Relaxed structures: Sn3GeSi2

One point defect at a time was put into Sn3GeSi2: Ge-on-Si antisite (next to 4 Sn); Ge vacancy; Sn vacancy (next to 3 Ge and 1 Sn). The perfect cell has 24 atoms. Its lattice was held, and the atoms relaxed.

A neutral Ge-on-Si antisite (next to 4 Sn) in Sn3GeSi2 (P3m1), 24-atom cell, relaxed in PBE (Quantum ESPRESSO):
{"group": "P3m1", "cell": {"a": 8.655, "c": 10.593}, "sites": [["Ge", "1a", 0, 0, 0.4088], ["Ge", "1b", "1/3", "2/3", 0.8518], ["Ge", "3d", 0.3338, 0.1669, 0.8492], ["Si", "1b", "1/3", "2/3", 0.0798], ["Si", "3d", 0.3341, 0.167, 0.0777], ["Si", "3d", 0.5001, 0.0001, 0.4089], ["Sn", "1a", 0, 0, 0.1563], ["Sn", "1c", "2/3", "1/3", 0.4903], ["Sn", "1c", "2/3", "1/3", 0.7609], ["Sn", "3d", 0.1671, 0.3342, 0.7626], ["Sn", "3d", 0.1687, 0.3375, 0.4918], ["Sn", "3d", 0.5, 0.0001, 0.1606]]}

A neutral Ge vacancy in Sn3GeSi2 (P3m1), 24-atom cell, relaxed in PBE (Quantum ESPRESSO):
{"group": "P3m1", "cell": {"a": 8.655, "c": 10.593}, "sites": [["Ge", "3d", 0.5023, 0.0047, 0.8508], ["Si", "1a", 0, 0, 0.0055], ["Si", "1c", "2/3", "1/3", 0.4244], ["Si", "3d", 0.0012, 0.5006, 0.0806], ["Si", "3d", 0.1634, 0.3267, 0.404], ["Sn", "1b", "1/3", "2/3", 0.481], ["Sn", "1b", "1/3", "2/3", 0.7639], ["Sn", "1c", "2/3", "1/3", 0.1671], ["Sn", "3d", 0.159, 0.318, 0.1491], ["Sn", "3d", 0.2969, 0.1485, 0.784], ["Sn", "3d", 0.3268, 0.1634, 0.501]]}

A neutral Sn vacancy (next to 3 Ge and 1 Sn) in Sn3GeSi2 (P3m1), 24-atom cell, relaxed in PBE (Quantum ESPRESSO):
{"group": "P3m1", "cell": {"a": 8.655, "c": 10.593}, "sites": [["Ge", "1c", "2/3", "1/3", 0.8469], ["Ge", "3d", 0.1402, 0.2804, 0.8413], ["Si", "1b", "1/3", "2/3", 0.4044], ["Si", "1c", "2/3", "1/3", 0.0797], ["Si", "3d", 0.1652, 0.3305, 0.0701], ["Si", "3d", 0.343, 0.1715, 0.414], ["Sn", "1a", 0, 0, 0.4603], ["Sn", "1b", "1/3", "2/3", 0.153], ["Sn", "3d", 0.0064, 0.5032, 0.501], ["Sn", "3d", 0.0122, 0.5061, 0.7768], ["Sn", "3d", 0.3303, 0.1652, 0.1613]]}
